Relaxed structures: TiWN

One point defect at a time was put into TiWN: Ti vacancy; O interstitial. The perfect cell has 27 atoms. Its lattice was held, and the atoms relaxed.

A neutral Ti vacancy in TiWN (P3m1), 27-atom cell, relaxed in PBE (VASP):
{"group": "R3m", "cell": {"a": 9.019, "c": 14.12}, "sites": [["N", "9b", 0.221, 0.442, 0.7754], ["N", "9b", 0.2212, 0.4423, 0.441], ["N", "9b", 0.222, 0.444, 0.1088], ["Ti", "3a", 0, 0, 0.3602], ["Ti", "3a", 0, 0, 0.6963], ["Ti", "18c", 0.0059, 0.3376, 0.6953], ["W", "9b", 0.1084, 0.2168, 0.1943], ["W", "9b", 0.1094, 0.5547, 0.5311], ["W", "9b", 0.11, 0.555, 0.1974]]}

A neutral O interstitial in TiWN (P3m1), 27-atom cell, relaxed in PBE (VASP):
{"group": "R3m", "cell": {"a": 9.019, "c": 14.12}, "sites": [["N", "9b", 0.2167, 0.1084, 0.77], ["N", "9b", 0.221, 0.1105, 0.1059], ["N", "9b", 0.2214, 0.4429, 0.1068], ["O", "3a", 0, 0, 0.5684], ["Ti", "3a", 0, 0, 0.0253], ["Ti", "3a", 0, 0, 0.3599], ["Ti", "3a", 0, 0, 0.698], ["Ti", "18c", 0.0008, 0.3353, 0.6904], ["W", "9b", 0.0871, 0.5435, 0.1933], ["W", "9b", 0.1088, 0.5544, 0.861], ["W", "9b", 0.1099, 0.5549, 0.526]]}
